Relaxed structures: RuCo3Si4

Biaxial strain was applied to RuCo3Si4 in the (0001) plane. Positive strain is tensile. Indices refer to the conventional cell of the ordered crystal (R3). On the cubic axes of the simpler crystal in which Co and Ru aren't told apart, (0001) is of the type {111}. The atoms and the rest of the lattice relaxed, so that the only stress is the imposed one.

RuCo3Si4 (R3), +3% biaxial strain in the (0001) plane, spin-polarized, relaxed in PBE (VASP):
{"group": "R3", "cell": {"a": 6.574, "c": 7.689}, "sites": [["Co", "9b", 0.0185, 0.7634, 0.6207], ["Ru", "3a", 0, 0, 0.1387], ["Si", "3a", 0, 0, 0.8328], ["Si", "9b", 0.1056, 0.3985, 0.0555]]}

RuCo3Si4 (R3), +3% biaxial strain in the (0001) plane, other dimensions held, spin-polarized, relaxed in PBE (VASP):
{"group": "R3", "cell": {"a": 6.574, "c": 7.871}, "sites": [["Co", "9b", 0.0153, 0.7644, 0.6212], ["Ru", "3a", 0, 0, 0.1362], ["Si", "3a", 0, 0, 0.8339], ["Si", "9b", 0.1084, 0.4, 0.0554]]}
